Relaxed structures: Mo

The outermost plane of Mo on both faces of a (110) film of Mo was replaced by Fe, Ta or W. The film has 4 atoms in its cell. They relaxed, at the in-plane lattice that an earlier step gave it.

A (110) film of Mo, about 9 Å thick, relaxed in PBE (GPAW):
4
Lattice="2.7389 0 0 -0.913 2.5823 0 0 0 19.7022" pbc="T T F"
Mo 0.913 1.291 6.587
Mo 0 0 8.727
Mo 0.913 1.291 10.975
Mo 0 0 13.115

A (110) film of Mo, about 9 Å thick, with Fe for the outermost Mo, spin-polarized, relaxed in PBE (GPAW):
4
Lattice="2.7389 0 0 -0.913 2.5823 0 0 0 19.5405" pbc="T T F"
Fe 0.913 1.291 6.7
Mo 0 0 8.659
Mo 0.913 1.291 10.881
Fe 0 0 12.84

A (110) film of Mo, about 9 Å thick, with Ta for the outermost Mo, relaxed in PBE (GPAW):
4
Lattice="2.7389 0 0 -0.913 2.5823 0 0 0 19.5405" pbc="T T F"
Ta 0.913 1.291 6.398
Mo 0 0 8.661
Mo 0.913 1.291 10.879
Ta 0 0 13.142

A (110) film of Mo, about 9 Å thick, with W for the outermost Mo, relaxed in PBE (GPAW):
4
Lattice="2.7389 0 0 -0.913 2.5823 0 0 0 19.5405" pbc="T T F"
W 0.913 1.291 6.478
Mo 0 0 8.647
Mo 0.913 1.291 10.893
W 0 0 13.063
